Relaxed structures: Rh2Ni3

In Rh2Ni3, every Rh atom was replaced by Co or Ir. Each began in the structure of Rh2Ni3, and the atoms and the lattice relaxed within its symmetry.

Rh2Ni3 (I4/mmm), spin-polarized, relaxed in revTPSS (VASP) (doubtful):
{"group": "I4/mmm", "cell": {"a": 2.583, "c": 17.741}, "sites": [["Ni", "2a", 0, 0, 0], ["Ni", "4e", 0, 0, 0.2035], ["Rh", "4e", 0, 0, 0.3975]]}

Co2Ni3 (I4/mmm), spin-polarized, relaxed in revTPSS (VASP):
{"group": "I4/mmm", "cell": {"a": 2.43, "c": 17.602}, "sites": [["Co", "4e", 0, 0, 0.3992], ["Ni", "2a", 0, 0, 0], ["Ni", "4e", 0, 0, 0.1996]]}

Ir2Ni3 (I4/mmm), relaxed in revTPSS (VASP):
{"group": "I4/mmm", "cell": {"a": 2.636, "c": 17.141}, "sites": [["Ir", "4e", 0, 0, 0.397], ["Ni", "2a", 0, 0, 0], ["Ni", "4e", 0, 0, 0.2035]]}

Co2Ni3 (I4/mmm), held on the lattice of Rh2Ni3, spin-polarized, relaxed in PBEsol (VASP) (doubtful):
{"group": "I4/mmm", "cell": {"a": 2.601, "c": 17.317}, "sites": [["Co", "4e", 0, 0, 0.3988], ["Ni", "2a", 0, 0, 0], ["Ni", "4e", 0, 0, 0.1982]]}

Co2Ni3 (I4/mmm), held on the lattice of Rh2Ni3, spin-polarized, relaxed in revTPSS (VASP):
{"group": "I4/mmm", "cell": {"a": 2.583, "c": 17.738}, "sites": [["Co", "4e", 0, 0, 0.3988], ["Ni", "2a", 0, 0, 0], ["Ni", "4e", 0, 0, 0.1993]]}
